Relaxed structures: Ca2Mg3Zn

In Ca2Mg3Zn, every Zn atom was replaced by Al or Cu. Each began in the structure of Ca2Mg3Zn, and the atoms and the lattice relaxed within its symmetry.

Ca2Mg3Zn (R-3m), relaxed in r2SCAN+D4 (VASP):
{"group": "R-3m", "cell": {"a": 6.046, "c": 14.614}, "sites": [["Ca", "6c", 0, 0, 0.3735], ["Mg", "9d", 0, 0.5, 0.5], ["Zn", "3a", 0, 0, 0]]}

Ca2Mg3Zn (R-3m), relaxed in OFR2 (VASP):
{"group": "R-3m", "cell": {"a": 6.0, "c": 14.47}, "sites": [["Ca", "6c", 0, 0, 0.3736], ["Mg", "9d", 0, 0.5, 0.5], ["Zn", "3a", 0, 0, 0]]}

Ca2Mg3Zn (R-3m), relaxed in AM05 (SIESTA):
{"group": "R-3m", "cell": {"a": 6.015, "c": 14.499}, "sites": [["Ca", "6c", 0, 0, 0.3736], ["Mg", "9d", 0, 0.5, 0.5], ["Zn", "3a", 0, 0, 0]]}

Ca2Mg3Al (R-3m), relaxed in PBEsol (our DFT code):
{"group": "R-3m", "cell": {"a": 6.005, "c": 14.771}, "sites": [["Al", "3a", 0, 0, 0], ["Ca", "6c", 0, 0, 0.3727], ["Mg", "9d", 0, 0.5, 0.5]]}

Ca2Mg3Al (R-3m), relaxed in r2SCAN+D4 (VASP):
{"group": "R-3m", "cell": {"a": 6.031, "c": 14.854}, "sites": [["Al", "3a", 0, 0, 0], ["Ca", "6c", 0, 0, 0.3729], ["Mg", "9d", 0, 0.5, 0.5]]}

Ca2Mg3Al (R-3m), relaxed in AM05 (SIESTA):
{"group": "R-3m", "cell": {"a": 6.011, "c": 14.828}, "sites": [["Al", "3a", 0, 0, 0], ["Ca", "6c", 0, 0, 0.3728], ["Mg", "9d", 0, 0.5, 0.5]]}

Ca2Mg3Cu (R-3m), relaxed in PBEsol (our DFT code):
{"group": "R-3m", "cell": {"a": 5.98, "c": 14.19}, "sites": [["Ca", "6c", 0, 0, 0.3733], ["Cu", "3a", 0, 0, 0], ["Mg", "9d", 0, 0.5, 0.5]]}

Ca2Mg3Cu (R-3m), relaxed in r2SCAN+D4 (VASP):
{"group": "R-3m", "cell": {"a": 6.003, "c": 14.372}, "sites": [["Ca", "6c", 0, 0, 0.3733], ["Cu", "3a", 0, 0, 0], ["Mg", "9d", 0, 0.5, 0.5]]}

Ca2Mg3Cu (R-3m), relaxed in OFR2 (VASP):
{"group": "R-3m", "cell": {"a": 5.961, "c": 14.227}, "sites": [["Ca", "6c", 0, 0, 0.3734], ["Cu", "3a", 0, 0, 0], ["Mg", "9d", 0, 0.5, 0.5]]}

Ca2Mg3Cu (R-3m), relaxed in AM05 (SIESTA):
{"group": "R-3m", "cell": {"a": 5.986, "c": 14.253}, "sites": [["Ca", "6c", 0, 0, 0.3734], ["Cu", "3a", 0, 0, 0], ["Mg", "9d", 0, 0.5, 0.5]]}
